Computed properties of HfCuIr2Co2Al2 (P-4m2)

HfCuIr2Co2Al2 was derived from HfMnIr2Co2Al2 (P-4m2) by replacing Mn by Cu.

Method
Structure relaxed by PBEsol in the program VASP. Relaxed separately: the machine-learned potential MACE-MPA-0.

Computing times, on virtual CPUs of a shared AMD EPYC server
Method | k-points | One run
PBEsol (VASP) | 9×9×6 | not given
r2SCAN (VASP) | 9×9×6 | not given
MACE-MPA-0 | n/a | under 1 s on 1 CPU
PBEsol+DMFT (w2dynamics) | 10×10×8 | 8.7 min on 8 CPUs
One run is the wall time to compute the 8-atom cell from scratch, at fixed geometry with those k-points, plus any analysis of its bands, orbitals and charges, which differs between methods. DMFT's k-points and times are for primitive cells, which can have fewer atoms, and one run covers its bands and all the iterations of its loop.

The properties listed below are for a state with no moment on Co. The density of states is a broadened average over interpolated bands, and can be 20% or more from the value at the Fermi level itself.

Structure
The crystal is tetragonal (P-4m2). Its primitive cell in extended XYZ format, in Å:
8
Lattice="4.1998 0 0 0 4.1998 0 0 0 5.9989" pbc="T T T"
Al 2.1 2.1 0
Al 0 0 2.999
Cu 2.1 2.1 2.999
Co 0 2.1 1.579
Co 2.1 0 4.419
Hf 0 0 0
Ir 0 2.1 4.433
Ir 2.1 0 1.566

Stability
At 0 K, MACE-MPA-0 finds no imaginary vibration in a supercell of 64 atoms.

Properties
Formation energy (eV/atom): PBEsol gives −0.565, MACE-MPA-0 gives −0.535
Volume per atom (Å³): PBEsol gives 13.23, MACE-MPA-0 gives 13.75
Bulk modulus (GPa): MACE-MPA-0 gives 201
Density of states at E_F (states/eV per atom): PBEsol gives 0.38

It has no band gap in PBEsol, and the states at the Fermi level are mainly Co d. Dynamical mean-field theory (PBEsol+DMFT in w2dynamics; U = 7.3 eV and J = 0.88 eV on Co d) describes the paramagnet at 600 K. Such results depend on U and J. The paramagnet is a Fermi liquid. It has a mass enhancement of 1.5 and no large unscreened d moment.